Relaxed structures: VRuCoSi3

In VRuCoSi3, one Ru atom in 4 was replaced by Cu, Pd or Pt. All runs used one cell of 24 atoms, in which the atoms and the lattice relaxed.

VRuCoSi3 (R3m), relaxed in PBEsol:
{"group": "R3m", "cell": {"a": 3.82, "c": 19.732}, "sites": [["Co", "3a", 0, 0, 0.0003], ["Ru", "3a", 0, 0, 0.5022], ["Si", "3a", 0, 0, 0.1147], ["Si", "3a", 0, 0, 0.3757], ["Si", "3a", 0, 0, 0.6277], ["V", "3a", 0, 0, 0.8794]]}

VRuCoSi3 (R3m), relaxed in r2SCAN+SOC:
{"group": "R3m", "cell": {"a": 3.824, "c": 19.846}, "sites": [["Co", "3a", 0, 0, 0.9997], ["Ru", "3a", 0, 0, 0.4974], ["Si", "3a", 0, 0, 0.372], ["Si", "3a", 0, 0, 0.6237], ["Si", "3a", 0, 0, 0.8866], ["V", "3a", 0, 0, 0.1205]]}

VRuCoSi3 (R3m), relaxed in HSE06:
{"group": "R3m", "cell": {"a": 3.801, "c": 19.86}, "sites": [["Co", "3a", 0, 0, 0.0002], ["Ru", "3a", 0, 0, 0.5032], ["Si", "3a", 0, 0, 0.1126], ["Si", "3a", 0, 0, 0.3771], ["Si", "3a", 0, 0, 0.6276], ["V", "3a", 0, 0, 0.8792]]}

VRuCoSi3 (R3m), relaxed in HSE12s:
{"group": "R3m", "cell": {"a": 3.79, "c": 19.824}, "sites": [["Co", "3a", 0, 0, 0.0002], ["Ru", "3a", 0, 0, 0.5034], ["Si", "3a", 0, 0, 0.1124], ["Si", "3a", 0, 0, 0.3773], ["Si", "3a", 0, 0, 0.6276], ["V", "3a", 0, 0, 0.8791]]}

Cu substituting for Ru in VRuCoSi3 (R3m), 1 in 4, relaxed in r2SCAN:
{"group": "R3m", "cell": {"a": 7.689, "c": 19.459}, "sites": [["Co", "3a", 0, 0, 0.5002], ["Co", "9b", 0.001, 0.5005, 0.5001], ["Cu", "3a", 0, 0, 0.999], ["Ru", "9b", 0.1675, 0.335, 0.3346], ["Si", "3a", 0, 0, 0.1291], ["Si", "3a", 0, 0, 0.6168], ["Si", "3a", 0, 0, 0.8701], ["Si", "9b", 0.0041, 0.502, 0.128], ["Si", "9b", 0.0087, 0.5044, 0.6191], ["Si", "9b", 0.167, 0.3339, 0.2079], ["V", "3a", 0, 0, 0.3779], ["V", "9b", 0.1675, 0.335, 0.7127]]}

Cu substituting for Ru in VRuCoSi3 (R3m), 1 in 4, relaxed in PBEsol:
{"group": "R3m", "cell": {"a": 7.69, "c": 19.31}, "sites": [["Co", "3a", 0, 0, 0.5], ["Co", "9b", 0.1674, 0.3347, 0.8331], ["Cu", "3a", 0, 0, 0.9993], ["Ru", "9b", 0.0013, 0.5006, 0.9996], ["Si", "3a", 0, 0, 0.1297], ["Si", "3a", 0, 0, 0.3821], ["Si", "3a", 0, 0, 0.8712], ["Si", "9b", 0.0007, 0.5003, 0.1266], ["Si", "9b", 0.1687, 0.3374, 0.2057], ["Si", "9b", 0.172, 0.344, 0.7127], ["V", "3a", 0, 0, 0.6226], ["V", "9b", 0.001, 0.5005, 0.6207]]}

Cu substituting for Ru in VRuCoSi3 (R3m), 1 in 4, relaxed in r2SCAN+SOC:
{"group": "R3m", "cell": {"a": 7.687, "c": 19.467}, "sites": [["Co", "3a", 0, 0, 0.0003], ["Co", "9b", 0.0009, 0.5005, 0.0001], ["Cu", "3a", 0, 0, 0.499], ["Ru", "9b", 0.1675, 0.335, 0.8345], ["Si", "3a", 0, 0, 0.1169], ["Si", "3a", 0, 0, 0.3702], ["Si", "3a", 0, 0, 0.6291], ["Si", "9b", 0.0042, 0.5021, 0.628], ["Si", "9b", 0.0089, 0.5045, 0.1191], ["Si", "9b", 0.1669, 0.3339, 0.7079], ["V", "3a", 0, 0, 0.878], ["V", "9b", 0.1674, 0.3348, 0.2127]]}

Cu substituting for Ru in VRuCoSi3 (R3m), 1 in 4, relaxed in HSE06:
{"group": "R3m", "cell": {"a": 7.623, "c": 19.603}, "sites": [["Co", "3a", 0, 0, 0.9996], ["Co", "9b", 0.167, 0.3339, 0.3332], ["Cu", "3a", 0, 0, 0.5037], ["Ru", "9b", 0.0023, 0.5012, 0.4968], ["Si", "3a", 0, 0, 0.3716], ["Si", "3a", 0, 0, 0.6311], ["Si", "3a", 0, 0, 0.8843], ["Si", "9b", 0.0008, 0.5004, 0.623], ["Si", "9b", 0.1686, 0.3371, 0.7055], ["Si", "9b", 0.1693, 0.3385, 0.2164], ["V", "3a", 0, 0, 0.1217], ["V", "9b", 0.001, 0.5005, 0.1211]]}

Cu substituting for Ru in VRuCoSi3 (R3m), 1 in 4, relaxed in HSE12s:
{"group": "R3m", "cell": {"a": 7.596, "c": 19.605}, "sites": [["Co", "3a", 0, 0, 0.0001], ["Co", "9b", 0.1669, 0.3337, 0.3328], ["Cu", "3a", 0, 0, 0.5053], ["Ru", "9b", 0.0046, 0.5023, 0.4961], ["Si", "3a", 0, 0, 0.3716], ["Si", "3a", 0, 0, 0.6313], ["Si", "3a", 0, 0, 0.8854], ["Si", "9b", 0.0012, 0.5006, 0.6227], ["Si", "9b", 0.168, 0.336, 0.2167], ["Si", "9b", 0.1685, 0.337, 0.7055], ["V", "3a", 0, 0, 0.1223], ["V", "9b", 0.0035, 0.5018, 0.1209]]}

Pd substituting for Ru in VRuCoSi3 (R3m), 1 in 4, relaxed in r2SCAN:
{"group": "R3m", "cell": {"a": 7.697, "c": 19.7}, "sites": [["Co", "3a", 0, 0, 0.5015], ["Co", "9b", 0, 0.5, 0.4993], ["Pd", "3a", 0, 0, 0.9981], ["Ru", "9b", 0.0006, 0.5003, 0.0025], ["Si", "3a", 0, 0, 0.1282], ["Si", "3a", 0, 0, 0.6174], ["Si", "3a", 0, 0, 0.8713], ["Si", "9b", 0.0031, 0.5015, 0.1285], ["Si", "9b", 0.167, 0.334, 0.2092], ["Si", "9b", 0.1692, 0.3385, 0.9483], ["V", "3a", 0, 0, 0.3802], ["V", "9b", 0.0077, 0.5039, 0.3799]]}

Pd substituting for Ru in VRuCoSi3 (R3m), 1 in 4, relaxed in PBEsol:
{"group": "R3m", "cell": {"a": 7.69, "c": 19.583}, "sites": [["Co", "3a", 0, 0, 0.9987], ["Co", "9b", 0.1667, 0.3335, 0.3338], ["Pd", "3a", 0, 0, 0.5013], ["Ru", "9b", 0.1668, 0.3335, 0.8313], ["Si", "3a", 0, 0, 0.372], ["Si", "3a", 0, 0, 0.6288], ["Si", "3a", 0, 0, 0.8819], ["Si", "9b", 0.0004, 0.5002, 0.6248], ["Si", "9b", 0.0041, 0.502, 0.8837], ["Si", "9b", 0.1683, 0.3366, 0.7051], ["V", "3a", 0, 0, 0.1203], ["V", "9b", 0.1705, 0.3409, 0.4535]]}

Pd substituting for Ru in VRuCoSi3 (R3m), 1 in 4, relaxed in r2SCAN+SOC:
{"group": "R3m", "cell": {"a": 7.694, "c": 19.715}, "sites": [["Co", "3a", 0, 0, 0.5016], ["Co", "9b", 0.1667, 0.3333, 0.8326], ["Pd", "3a", 0, 0, 0.9982], ["Ru", "9b", 0.0005, 0.5002, 0.0027], ["Si", "3a", 0, 0, 0.1282], ["Si", "3a", 0, 0, 0.6171], ["Si", "3a", 0, 0, 0.8715], ["Si", "9b", 0.0031, 0.5016, 0.1285], ["Si", "9b", 0.167, 0.334, 0.2093], ["Si", "9b", 0.1693, 0.3386, 0.948], ["V", "3a", 0, 0, 0.38], ["V", "9b", 0.0073, 0.5037, 0.38]]}

Pd substituting for Ru in VRuCoSi3 (R3m), 1 in 4, relaxed in HSE06:
{"group": "R3m", "cell": {"a": 7.649, "c": 19.74}, "sites": [["Co", "3a", 0, 0, 0.5014], ["Co", "9b", 0.1668, 0.3335, 0.8325], ["Pd", "3a", 0, 0, 0.9975], ["Ru", "9b", 0.0008, 0.5004, 0.0037], ["Si", "3a", 0, 0, 0.1275], ["Si", "3a", 0, 0, 0.6167], ["Si", "3a", 0, 0, 0.8717], ["Si", "9b", 0.0029, 0.5015, 0.1284], ["Si", "9b", 0.1674, 0.3349, 0.2104], ["Si", "9b", 0.1697, 0.3393, 0.947], ["V", "3a", 0, 0, 0.3805], ["V", "9b", 0.0087, 0.5043, 0.3797]]}

Pd substituting for Ru in VRuCoSi3 (R3m), 1 in 4, relaxed in HSE12s:
{"group": "R3m", "cell": {"a": 7.626, "c": 19.706}, "sites": [["Co", "3a", 0, 0, 0.0011], ["Co", "9b", 0.1667, 0.3334, 0.3325], ["Pd", "3a", 0, 0, 0.4977], ["Ru", "9b", 0.1671, 0.3343, 0.8375], ["Si", "3a", 0, 0, 0.1157], ["Si", "3a", 0, 0, 0.3722], ["Si", "3a", 0, 0, 0.6278], ["Si", "9b", 0.003, 0.5015, 0.6284], ["Si", "9b", 0.1674, 0.3348, 0.7104], ["Si", "9b", 0.1705, 0.341, 0.4467], ["V", "3a", 0, 0, 0.8796], ["V", "9b", 0.007, 0.5035, 0.8798]]}

Pt substituting for Ru in VRuCoSi3 (R3m), 1 in 4, relaxed in r2SCAN:
{"group": "R3m", "cell": {"a": 7.711, "c": 19.663}, "sites": [["Co", "3a", 0, 0, 0.0019], ["Co", "9b", 0.1668, 0.3337, 0.3326], ["Pt", "3a", 0, 0, 0.4977], ["Ru", "9b", 0.0016, 0.5008, 0.5025], ["Si", "3a", 0, 0, 0.1184], ["Si", "3a", 0, 0, 0.3708], ["Si", "3a", 0, 0, 0.628], ["Si", "9b", 0.0026, 0.5013, 0.6288], ["Si", "9b", 0.1669, 0.3337, 0.7091], ["Si", "9b", 0.1699, 0.3398, 0.4483], ["V", "3a", 0, 0, 0.8806], ["V", "9b", 0.0091, 0.5046, 0.8795]]}

Pt substituting for Ru in VRuCoSi3 (R3m), 1 in 4, relaxed in PBEsol:
{"group": "R3m", "cell": {"a": 7.707, "c": 19.546}, "sites": [["Co", "3a", 0, 0, 0.9984], ["Co", "9b", 0.0002, 0.5001, 0.0004], ["Pt", "3a", 0, 0, 0.5016], ["Ru", "9b", 0.1671, 0.3342, 0.8313], ["Si", "3a", 0, 0, 0.372], ["Si", "3a", 0, 0, 0.6293], ["Si", "3a", 0, 0, 0.881], ["Si", "9b", 0.0005, 0.5003, 0.625], ["Si", "9b", 0.0062, 0.5031, 0.8837], ["Si", "9b", 0.168, 0.336, 0.7049], ["V", "3a", 0, 0, 0.12], ["V", "9b", 0.1711, 0.3421, 0.4539]]}

Pt substituting for Ru in VRuCoSi3 (R3m), 1 in 4, relaxed in r2SCAN+SOC:
{"group": "R3m", "cell": {"a": 7.708, "c": 19.672}, "sites": [["Co", "3a", 0, 0, 0.0019], ["Co", "9b", 0.1668, 0.3337, 0.3326], ["Pt", "3a", 0, 0, 0.4979], ["Ru", "9b", 0.0014, 0.5007, 0.5026], ["Si", "3a", 0, 0, 0.118], ["Si", "3a", 0, 0, 0.371], ["Si", "3a", 0, 0, 0.628], ["Si", "9b", 0.0028, 0.5014, 0.6288], ["Si", "9b", 0.1669, 0.3338, 0.7092], ["Si", "9b", 0.1698, 0.3396, 0.4482], ["V", "3a", 0, 0, 0.8804], ["V", "9b", 0.0085, 0.5042, 0.8796]]}

Pt substituting for Ru in VRuCoSi3 (R3m), 1 in 4, relaxed in HSE06:
{"group": "R3m", "cell": {"a": 7.659, "c": 19.716}, "sites": [["Co", "3a", 0, 0, 0.998], ["Co", "9b", 0.0006, 0.5003, 0.0009], ["Pt", "3a", 0, 0, 0.5028], ["Ru", "9b", 0.1678, 0.3357, 0.8296], ["Si", "3a", 0, 0, 0.3729], ["Si", "3a", 0, 0, 0.629], ["Si", "3a", 0, 0, 0.8823], ["Si", "9b", 0.0011, 0.5005, 0.6229], ["Si", "9b", 0.0069, 0.5035, 0.8864], ["Si", "9b", 0.168, 0.336, 0.7047], ["V", "3a", 0, 0, 0.1189], ["V", "9b", 0.1718, 0.3435, 0.4542]]}

Pt substituting for Ru in VRuCoSi3 (R3m), 1 in 4, relaxed in HSE12s:
{"group": "R3m", "cell": {"a": 7.636, "c": 19.688}, "sites": [["Co", "3a", 0, 0, 0.5017], ["Co", "9b", 0.167, 0.334, 0.8324], ["Pt", "3a", 0, 0, 0.9976], ["Ru", "9b", 0.0013, 0.5006, 0.0041], ["Si", "3a", 0, 0, 0.1273], ["Si", "3a", 0, 0, 0.6167], ["Si", "3a", 0, 0, 0.8715], ["Si", "9b", 0.0027, 0.5013, 0.1286], ["Si", "9b", 0.1673, 0.3346, 0.2106], ["Si", "9b", 0.1705, 0.341, 0.9466], ["V", "3a", 0, 0, 0.3804], ["V", "9b", 0.0094, 0.5047, 0.3793]]}
